Relaxed structures: Hf2N2Se

In Hf2N2Se, every Hf atom was replaced by Ti or Zr. Each began in the structure of Hf2N2Se, and the atoms and the lattice relaxed within its symmetry.

Hf2N2Se (P-3m1), relaxed in AM05 (VASP):
{"group": "P-3m1", "cell": {"a": 3.581, "c": 6.565}, "sites": [["Hf", "2d", "1/3", "2/3", 0.3047], ["N", "2d", "1/3", "2/3", 0.6314], ["Se", "1a", 0, 0, 0]]}

Hf2N2Se (P-3m1), relaxed in vdW-DF2 (SIESTA):
{"group": "P-3m1", "cell": {"a": 3.692, "c": 6.803}, "sites": [["Hf", "2d", "1/3", "2/3", 0.3061], ["N", "2d", "1/3", "2/3", 0.6309], ["Se", "1a", 0, 0, 0]]}

Ti2N2Se (P-3m1), relaxed in AM05 (VASP):
{"group": "P-3m1", "cell": {"a": 3.39, "c": 6.328}, "sites": [["N", "2d", "1/3", "2/3", 0.6336], ["Se", "1a", 0, 0, 0], ["Ti", "2d", "1/3", "2/3", 0.3131]]}

Ti2N2Se (P-3m1), relaxed in vdW-DF2 (SIESTA):
{"group": "P-3m1", "cell": {"a": 3.501, "c": 6.601}, "sites": [["N", "2d", "1/3", "2/3", 0.6326], ["Se", "1a", 0, 0, 0], ["Ti", "2d", "1/3", "2/3", 0.316]]}

Zr2N2Se (P-3m1), relaxed in AM05 (VASP):
{"group": "P-3m1", "cell": {"a": 3.622, "c": 6.598}, "sites": [["N", "2d", "1/3", "2/3", 0.6316], ["Se", "1a", 0, 0, 0], ["Zr", "2d", "1/3", "2/3", 0.3041]]}

Zr2N2Se (P-3m1), relaxed in vdW-DF2 (SIESTA):
{"group": "P-3m1", "cell": {"a": 3.737, "c": 6.856}, "sites": [["N", "2d", "1/3", "2/3", 0.6312], ["Se", "1a", 0, 0, 0], ["Zr", "2d", "1/3", "2/3", 0.3051]]}

Ti2N2Se (P-3m1), held on the lattice of Hf2N2Se, relaxed in r2SCAN (VASP):
{"group": "P-3m1", "cell": {"a": 3.602, "c": 6.614}, "sites": [["N", "2d", "1/3", "2/3", 0.626], ["Se", "1a", 0, 0, 0], ["Ti", "2d", "1/3", "2/3", 0.3251]]}

Ti2N2Se (P-3m1), held on the lattice of Hf2N2Se, relaxed in PBEsol (Quantum ESPRESSO):
{"group": "P-3m1", "cell": {"a": 3.587, "c": 6.575}, "sites": [["N", "2d", "1/3", "2/3", 0.6278], ["Se", "1a", 0, 0, 0], ["Ti", "2d", "1/3", "2/3", 0.3276]]}

Ti2N2Se (P-3m1), held on the lattice of Hf2N2Se, relaxed in AM05 (VASP):
{"group": "P-3m1", "cell": {"a": 3.581, "c": 6.565}, "sites": [["N", "2d", "1/3", "2/3", 0.6282], ["Se", "1a", 0, 0, 0], ["Ti", "2d", "1/3", "2/3", 0.327]]}

Ti2N2Se (P-3m1), held on the lattice of Hf2N2Se, relaxed in vdW-DF2 (SIESTA):
{"group": "P-3m1", "cell": {"a": 3.692, "c": 6.803}, "sites": [["N", "2d", "1/3", "2/3", 0.6266], ["Se", "1a", 0, 0, 0], ["Ti", "2d", "1/3", "2/3", 0.3294]]}
